Relaxed structures: Li3Ga2AlO6

Films of Li3Ga2AlO6 with (100) faces were cut to different thicknesses. Each has the bulk's composition, and bare surfaces. Indices refer to the conventional cell of the ordered crystal (C2/m). The in-plane lattice was held at the bulk's, and all atoms relaxed.

Li3Ga2AlO6 (C2/m), relaxed in LDA (VASP):
{"group": "C2/m", "cell": {"a": 9.558, "b": 2.849, "c": 8.109, "beta": 115.64}, "sites": [["Al", "2a", 0, 0, 0], ["Ga", "4i", 0.1656, 0.5, 0.3308], ["Li", "2c", 0, 0, 0.5], ["Li", "4i", 0.1682, 0.5, 0.8376], ["O", "4i", 0.008, 0, 0.2393], ["O", "4i", 0.1499, 0.5, 0.0797], ["O", "4i", 0.1754, 0.5, 0.5808]]}

The (100) surface of Li3Ga2AlO6 (C2/m), 4.3 Å film, relaxed in LDA (VASP):
12
Lattice="8.1092 0 0 0 2.8493 0 0 0 16.0228" pbc="T T F"
Li 7.646 0 6.434
O 5.881 0 6.58
O 2.407 0 6.783
Ga 4.212 0 7.008
O 0.155 1.425 7.678
Al 2.068 1.425 8.011
Li 6.123 1.425 8.011
O 3.981 1.425 8.345
Ga 8.033 0 9.015
O 1.729 0 9.24
O 6.365 0 9.443
Li 4.599 0 9.589

The (100) surface of Li3Ga2AlO6 (C2/m), 8.6 Å film, relaxed in LDA (VASP):
24
Lattice="8.1092 0 0 0 2.8493 0 0 0 20.3309" pbc="T T F"
O 5.924 0 6.599
Li 7.722 0 6.646
O 2.332 0 6.702
Ga 4.203 0 6.891
Al 2.062 1.425 7.925
Li 6.115 1.425 7.939
O 0.146 1.425 7.953
O 3.974 1.425 8.143
O 1.976 0 9.248
Ga 0.05 0 9.406
Li 4.091 0 9.585
O 6.201 0 9.57
Li 2.114 1.425 10.746
O 0.003 1.425 10.761
Ga 6.154 1.425 10.924
O 4.229 1.425 11.083
O 2.231 0 12.188
Li 0.09 0 12.392
Al 4.143 0 12.406
O 6.059 0 12.378
Ga 2.002 1.425 13.44
O 3.873 1.425 13.629
O 0.281 1.425 13.732
Li 6.592 1.425 13.685

The (100) surface of Li3Ga2AlO6 (C2/m), 12.9 Å film, relaxed in LDA (VASP):
36
Lattice="8.1092 0 0 0 2.8493 0 0 0 24.639" pbc="T T F"
O 5.928 0 6.578
Li 7.73 0 6.642
O 2.332 0 6.709
Ga 4.207 0 6.877
Al 2.072 1.425 7.936
Li 6.116 1.425 7.925
O 0.158 1.425 7.958
O 3.982 1.425 8.13
O 1.985 0 9.264
Ga 0.065 0 9.402
O 6.217 0 9.527
Li 4.036 0 9.558
O 0.022 1.425 10.776
Li 2.085 1.425 10.859
Ga 6.145 1.425 10.881
O 4.159 1.425 11.034
O 6.048 0 12.248
Li 0.082 0 12.319
Al 4.136 0 12.319
O 2.224 0 12.391
O 4.114 1.425 13.605
Ga 2.128 1.425 13.757
Li 6.188 1.425 13.78
O 0.142 1.425 13.863
O 2.056 0 15.111
Li 4.237 0 15.081
Ga 0.098 0 15.237
O 6.287 0 15.375
O 4.29 1.425 16.509
O 0.005 1.425 16.681
Li 2.157 1.425 16.714
Al 6.201 1.425 16.703
Ga 4.066 0 17.762
O 5.941 0 17.93
Li 0.543 0 17.996
O 2.345 0 18.061
